Computed properties of Al4SeS3 (P3m1)

Al4SeS3 was modelled from Ga4SeS3 (P3m1; itself made from GaS by substitution) by replacing Ga by Al.

We optimised the atoms and lattice with plane-wave PBE+D3(BJ) in VASP, keeping the symmetry. For comparison we relaxed it with the machine-learned potential PET-OMAD-S+D3(BJ).

Computing times, on virtual CPUs of a shared server
Method | k-points | One run
PBE+D3(BJ) (VASP) | 9×9×2 | 1.8 min on 1 CPU
PET-OMAD-S+D3(BJ) | n/a | under 1 s on 1 CPU
One run is the wall time to compute the 8-atom cell from scratch, at fixed geometry with those k-points, plus any analysis of its bands, orbitals and charges, which differs between methods.

The formation energy's elemental references include the S8 molecule.

The crystal is trigonal, P3m1 (No. 156), with a = 3.589 Å, c = 15.880 Å. Its sites are S 1a (0, 0, 0.8947), 1b (1/3, 2/3, 0.4024), 1a (0, 0, 0.6005); Al 1a (0, 0, 0.3363), 1b (1/3, 2/3, 0.8286), 1b (1/3, 2/3, 0.6665), 1a (0, 0, 0.1745); Se 1b (1/3, 2/3, 0.0965).

Property | PBE+D3(BJ) | PET-OMAD-S+D3(BJ)
Band gap (eV) | 1.29 | n/a
Formation energy (eV/atom) | −0.847 | −0.818
Volume per atom (Å³) | 22.14 | 21.21
Harmonic-mean electron mass (m_e) | 0.513 | n/a
Harmonic-mean hole mass (m_e) | 0.57 | n/a

In PBE+D3(BJ) the gap is indirect.

At 0 K, PET-OMAD-S+D3(BJ) finds it unstable, with imaginary vibration at the zone centre (down to 46i cm⁻¹).